Computed properties of Al3BiAs2O12 (C2)

This crystal was modelled from AlAsO4 (P3121) by replacing 33.3% of the As by P in an ordered pattern, then replacing P by Bi.

Method
PBE: plane-wave DFT (VASP), gave the structure
PBE0@PBE: hybrid DFT (GPAW), at the PBE geometry
SevenNet-l3i5: machine-learned potential, relaxed for itself

Computing times, on virtual CPUs of a shared server
Method | k-points | One run
PBE (VASP) | 5×5×2 | not given
r2SCAN (VASP) | 5×5×2 | not given
PBE0@PBE (GPAW) | 3×3×1 | 2.5 min on 4 CPUs
SevenNet-l3i5 | n/a | under 1 s on 1 CPU
One run is the wall time to compute the 18-atom cell from scratch, at fixed geometry with those k-points, plus any analysis of its bands, orbitals and charges, which differs between methods.

Spin-orbit coupling is left out of the properties listed below, though the crystal holds Bi.

Structure
The crystal is monoclinic (C2). Its primitive cell in POSCAR format:
Al3BiAs2O12
1.0
0 5.1299 0
0.005 -2.565 4.5523
11.7929 0 -0.0576
O Al Bi As
12 3 1 2
Direct
0.2952 0.4112 0.13
0.5937 0.8624 0.4426
0.0605 0.6719 0.7777
0.884 0.5888 0.5367
0.7312 0.1376 0.224
0.3886 0.3281 0.8889
0.3954 0.2767 0.3901
0.7149 0.099 0.6944
0.8849 0.5726 0.0569
0.1187 0.7233 0.2765
0.6159 0.901 0.9722
0.3123 0.4274 0.6098
0.4611 0 0.3333
0.9967 0.4542 0.6541
0.5425 0.5458 0.0126
0.4547 0 0.8333
0.0058 0.462 0.1725
0.5438 0.538 0.4942

Properties
Property | PBE | PBE0@PBE | SevenNet-l3i5
Band gap (eV) | 1.83 | 4.24 | n/a
Formation energy (eV/atom) | −1.823 | n/a | −1.806
Volume per atom (Å³) | 15.30 | n/a | 15.17
Bulk modulus (GPa) | n/a | n/a | 27

In PBE the gap is nearly direct; the valence edge is mainly O p; the conduction edge is mainly O p.

Stability
At 0 K, SevenNet-l3i5 finds no imaginary vibration in a supercell of 72 atoms.